Relaxed structures: SrLaAlO4

In SrLaAlO4, every Al atom was replaced by Sc, Ga or In. Each began in the structure of SrLaAlO4, and the atoms and the lattice relaxed within its symmetry.

SrLaAlO4 (I4mm), relaxed in PBEsol (VASP):
{"group": "I4mm", "cell": {"a": 3.755, "c": 12.421}, "sites": [["Al", "2a", 0, 0, 0.9951], ["La", "2a", 0, 0, 0.6417], ["O", "2a", 0, 0, 0.1609], ["O", "2a", 0, 0, 0.836], ["O", "4b", 0, 0.5, 0.0043], ["Sr", "2a", 0, 0, 0.3576]]}

SrLaAlO4 (I4mm), relaxed in RPBE (GPAW):
{"group": "I4mm", "cell": {"a": 3.841, "c": 12.662}, "sites": [["Al", "2a", 0, 0, 0.9955], ["La", "2a", 0, 0, 0.6412], ["O", "2a", 0, 0, 0.1608], ["O", "2a", 0, 0, 0.836], ["O", "4b", 0, 0.5, 0.0047], ["Sr", "2a", 0, 0, 0.3572]]}

SrLaScO4 (I4mm), unstable to distortion according to a learned potential, relaxed in PBEsol (VASP):
{"group": "I4mm", "cell": {"a": 4.012, "c": 12.497}, "sites": [["La", "2a", 0, 0, 0.6403], ["O", "2a", 0, 0, 0.1689], ["O", "2a", 0, 0, 0.8241], ["O", "4b", 0, 0.5, 0.0079], ["Sc", "2a", 0, 0, 0.9953], ["Sr", "2a", 0, 0, 0.3556]]}

SrLaGaO4 (I4mm), relaxed in RPBE (GPAW):
{"group": "I4mm", "cell": {"a": 3.969, "c": 12.636}, "sites": [["Ga", "2a", 0, 0, 0.9954], ["La", "2a", 0, 0, 0.641], ["O", "2a", 0, 0, 0.1648], ["O", "2a", 0, 0, 0.8293], ["O", "4b", 0, 0.5, 0.006], ["Sr", "2a", 0, 0, 0.3575]]}

SrLaGaO4 (I4mm), relaxed in PBE (SIESTA):
{"group": "I4mm", "cell": {"a": 3.91, "c": 12.66}, "sites": [["Ga", "2a", 0, 0, 0.9939], ["La", "2a", 0, 0, 0.6415], ["O", "2a", 0, 0, 0.1652], ["O", "2a", 0, 0, 0.8301], ["O", "4b", 0, 0.5, 0.006], ["Sr", "2a", 0, 0, 0.3574]]}

SrLaInO4 (I4mm), unstable to distortion according to a learned potential, relaxed in PBEsol (VASP):
{"group": "I4mm", "cell": {"a": 4.111, "c": 12.536}, "sites": [["In", "2a", 0, 0, 0.9949], ["La", "2a", 0, 0, 0.6408], ["O", "2a", 0, 0, 0.1725], ["O", "2a", 0, 0, 0.8191], ["O", "4b", 0, 0.5, 0.0081], ["Sr", "2a", 0, 0, 0.3565]]}

SrLaInO4 (I4mm), unstable to distortion according to a learned potential, relaxed in RPBE (GPAW):
{"group": "I4mm", "cell": {"a": 4.21, "c": 12.753}, "sites": [["In", "2a", 0, 0, 0.9966], ["La", "2a", 0, 0, 0.6419], ["O", "2a", 0, 0, 0.1726], ["O", "2a", 0, 0, 0.8182], ["O", "4b", 0, 0.5, 0.0074], ["Sr", "2a", 0, 0, 0.356]]}

SrLaInO4 (I4mm), unstable to distortion according to a learned potential, relaxed in PBE (SIESTA):
{"group": "I4mm", "cell": {"a": 4.183, "c": 12.732}, "sites": [["In", "2a", 0, 0, 0.9951], ["La", "2a", 0, 0, 0.6413], ["O", "2a", 0, 0, 0.1725], ["O", "2a", 0, 0, 0.8189], ["O", "4b", 0, 0.5, 0.0081], ["Sr", "2a", 0, 0, 0.3562]]}

SrLaScO4 (I4mm), held on the lattice of SrLaAlO4, relaxed in PBEsol (VASP):
{"group": "I4mm", "cell": {"a": 3.755, "c": 12.421}, "sites": [["La", "2a", 0, 0, 0.6408], ["O", "2a", 0, 0, 0.1711], ["O", "2a", 0, 0, 0.8248], ["O", "4b", 0, 0.5, 0.0116], ["Sc", "2a", 0, 0, 0.9868], ["Sr", "2a", 0, 0, 0.3533]]}

SrLaScO4 (I4mm), held on the lattice of SrLaAlO4, relaxed in r2SCAN (VASP):
{"group": "I4mm", "cell": {"a": 3.766, "c": 12.508}, "sites": [["La", "2a", 0, 0, 0.6414], ["O", "2a", 0, 0, 0.1711], ["O", "2a", 0, 0, 0.8251], ["O", "4b", 0, 0.5, 0.0107], ["Sc", "2a", 0, 0, 0.9872], ["Sr", "2a", 0, 0, 0.3537]]}

SrLaScO4 (I4mm), held on the lattice of SrLaAlO4, relaxed in PBE (SIESTA):
{"group": "I4mm", "cell": {"a": 3.805, "c": 12.592}, "sites": [["La", "2a", 0, 0, 0.6414], ["O", "2a", 0, 0, 0.1706], ["O", "2a", 0, 0, 0.8258], ["O", "4b", 0, 0.5, 0.0104], ["Sc", "2a", 0, 0, 0.9881], ["Sr", "2a", 0, 0, 0.3533]]}
